Monoclinic ZrVSe4 from first principles

The starting structure is that of ZrO2 (P2_1/c), with half of the Zr replaced by V and O replaced by Se in one ordered arrangement.

The DFT code relaxed the cell in PBEsol, with the DFT code's soft PAW datasets, plane waves to 420 eV, Gaussian smearing of 0.1 eV. That geometry also served for r2SCAN. A copy was also relaxed with the machine-learned potential MACE-MPA-0.

Computing times, on virtual CPUs of a shared Intel Xeon (Granite Rapids) server
Method | k-points | One run
PBEsol | 5×5×5 | 1.8 min on 8 CPUs
r2SCAN | 5×5×5 | 6.6 min on 2 CPUs
MACE-MPA-0 | n/a | under 1 s on 1 CPU
One run is the wall time to compute the 12-atom cell from scratch, at fixed geometry with those k-points, plus any analysis of its bands, orbitals and charges, which differs between methods.

The density of states is a broadened average over interpolated bands, and can be 20% or more from the value at the Fermi level itself. Bulk ZrVSe4 was computed with parallel spins. At its relaxed geometry under PBEsol, the lower of two antiparallel starts ends within 15 meV per magnetic atom, so the true order is left open.

The crystal is monoclinic (Pc). Its primitive cell in POSCAR format:
ZrVSe4
1.0
6.2383 0 -0.0068
0 6.3215 0
-1.063 0 6.4546
V Se Zr
2 8 2
Direct
0.7112 0.6849 0.7991
0.7112 0.3151 0.2991
0.0586 0.8941 0.8321
0.0586 0.1059 0.3321
0.586 0.0177 0.0173
0.4392 0.5115 0.4939
0.586 0.9823 0.5173
0.4392 0.4885 0.9939
0.9134 0.4215 0.6467
0.9134 0.5785 0.1467
0.2918 0.1839 0.7109
0.2918 0.8161 0.2109

Property | PBEsol | MACE-MPA-0 | r2SCAN
Formation energy (eV/atom) | −0.855 | −0.823 | n/a
Spin moment per atom (μB) | 0.17 | n/a | 0.17
Volume per atom (Å³) | 21.21 | 21.66 | n/a
Bulk modulus (GPa) | n/a | 39 | n/a
Density of states within 0.4 eV of E_F (states/eV per atom) | 0.37 | n/a | 0.29

It has no band gap in PBEsol, and the states at the Fermi level are mainly V d and Se p.

At 0 K, MACE-MPA-0 finds no imaginary vibration at the zone centre.